Ni2RuTaO6 (R3)

Ni2RuTaO6 was derived from Ni2FeTaO6 (R3) by replacing Fe by Ru.

The geometry is from r2SCAN (our DFT code, 500 eV cutoff) under symmetry constraints. Single-point runs followed with OFR2 (VASP). Values from PBEsol (our DFT code) and the machine-learned potential PET-OMat-S follow a separate relaxation.

Computing times, on virtual CPUs of a shared AMD EPYC server
Method | k-points | One run
r2SCAN (our DFT code) | 8×8×8 | 4 min on 1 CPU
r2SCAN (VASP) | 8×8×8 | not given
PBEsol (our DFT code) | 8×8×8 | 2.3 min on 1 CPU
LAK (VASP) | 8×8×8 | not given
OFR2 (VASP) | 8×8×8 | not given
HSE06 (our DFT code) | 8×8×8 | 95 s on 12 CPUs
HSE06 (VASP) | 5×5×5 | not given
PET-OMat-S | n/a | under 1 s on 1 CPU
PBEsol+DMFT (w2dynamics) | 8×8×8 | not given
One run is the wall time to compute the 10-atom cell from scratch, at fixed geometry with those k-points, plus any analysis of its bands, orbitals and charges, which differs between methods. DMFT's k-points and times are for primitive cells, which can have fewer atoms, and one run covers its bands and all the iterations of its loop.

r2SCAN tends to overstate a metal's moments. r2SCAN often misses the gap of magnetic compounds like this one. OFR2 is an orbital-free form of r2SCAN, made for metals, which takes the density's Laplacian in place of the kinetic energy density. The density of states is a broadened average over interpolated bands, and can be 20% or more from the value at the Fermi level itself. Bulk Ni2RuTaO6 was computed with one antiparallel order, which can lower its symmetry. At its relaxed geometry under PBEsol, the parallel order ends about 35 meV per magnetic atom higher, and no other order was tried.

Trigonal, R3 (No. 146, hexagonal axes), with a = 5.085 Å, c = 14.062 Å
O 9b (0.0274, 0.3442, 0.2696), 9b (0.3119, 0.2994, 0.1050)
Ru 3a (0, 0, 0.6963)
Ni 3a (0, 0, 0.0035), 3a (0, 0, 0.4983)
Ta 3a (0, 0, 0.2000)

At 0 K, PET-OMat-S finds no imaginary vibration in a supercell of 80 atoms.

Property | Method and value
Formation energy (eV/atom) | r2SCAN gives −1.712, PBEsol gives −1.412
Spin moment per atom (μB) | r2SCAN gives 0.10, PBEsol gives 0.10, OFR2 gives 0.10
Volume per atom (Å³) | r2SCAN gives 10.50, PBEsol gives 10.24, PET-OMat-S gives 10.85
Bulk modulus (GPa) | PET-OMat-S gives 191
Density of states at E_F (states/eV per atom) | r2SCAN gives 0.48, PBEsol gives 0.57, OFR2 gives 0.55

It has no band gap in r2SCAN, and the states at the Fermi level are mainly Ru d. In VASP, r2SCAN gives a density of states at E_F of 0.55 states/eV per atom. Dynamical mean-field theory (PBEsol+DMFT in w2dynamics; U = 8.9 eV and J = 0.93 eV on Ni d; U = 4.8 eV and J = 0.62 eV on Ru d; a static U of 8 eV on O p) describes the paramagnet at 600 K. Such results depend on U and J, and a gap is typically 0.6 eV off. The paramagnet is an insulator, whose states are 79% Ru and Ni d just below the gap and 85% just above. It has a gap of about 0.9 eV and unscreened d moments of up to 1.9 μB.